GaLu2InO6 (R3)

GaLu2InO6 was built from GaAl3O6 (R3; itself made from Al2O3 by substitution) by replacing Al by In, then replacing 66.7% of the In by Lu in an ordered pattern.

VASP relaxed the cell in PBEsol, with PBE PAW potentials (O, Ga_d, In_d, Lu_3), a 520 eV cutoff, Gaussian smearing of 0.02 eV. That geometry also served for the hybrid PBE0 (VASP) and SCAN (GPAW). A copy was also relaxed with the machine-learned potential MACE-MPA-0+D3(BJ).

Computing times, on virtual CPUs of a shared server
Method | k-points | One run
PBEsol (VASP) | 6×6×6 | not given
SCAN (GPAW) | 6×6×6 | 10 min on 4 CPUs
PBE0 (VASP) | 3×3×3 | not given
MACE-MPA-0+D3(BJ) | n/a | under 1 s on 1 CPU
One run is the wall time to compute the 10-atom cell from scratch, at fixed geometry with those k-points, plus any analysis of its bands, orbitals and charges, which differs between methods.

PBEsol (VASP): With the Lu_3 pseudopotential, Lu's bonds to O and F come out up to about 1% shorter than in all-electron runs with the same functional, and volumes up to 4% smaller. In PBEsol, the valence edge lies off the points of symmetry and was only roughly located, which at times puts the hole mass 10% or more off.

The crystal is trigonal (R3). Its primitive cell in fractional coordinates:
a, b, c = 5.693, 5.693, 5.693 Å; α, β, γ = 56.88°, 56.88°, 56.88°
O 0.2154 0.9588 0.5721
O 0.4746 0.7424 0.0439
O 0.5721 0.2154 0.9588
O 0.9588 0.5721 0.2154
O 0.0439 0.4746 0.7424
O 0.7424 0.0439 0.4746
In 0.3581 0.3581 0.3581
Lu 0.1419 0.1419 0.1419
Lu 0.6392 0.6392 0.6392
Ga 0.8535 0.8535 0.8535

Lu has 6 O at 2.14 to 2.26 Å; In has 6 O at 2.11 to 2.28 Å; Ga has 6 O at 1.97 to 2.10 Å.

Property | Method and value
Band gap (eV) | PBEsol gives 2.91, PBE0 gives 5.33, SCAN gives 3.23
Formation energy (eV/atom) | PBEsol gives −2.767, MACE-MPA-0+D3(BJ) gives −2.894
Volume per atom (Å³) | PBEsol gives 12.11, MACE-MPA-0+D3(BJ) gives 12.32
Bulk modulus (GPa) | MACE-MPA-0+D3(BJ) gives 164
Harmonic-mean electron mass (m_e) | PBEsol gives 0.342
Harmonic-mean hole mass (m_e) | PBEsol gives 1.94

In PBEsol the valence edge is mainly O p.

At 0 K, MACE-MPA-0+D3(BJ) finds no imaginary vibration in a supercell of 80 atoms.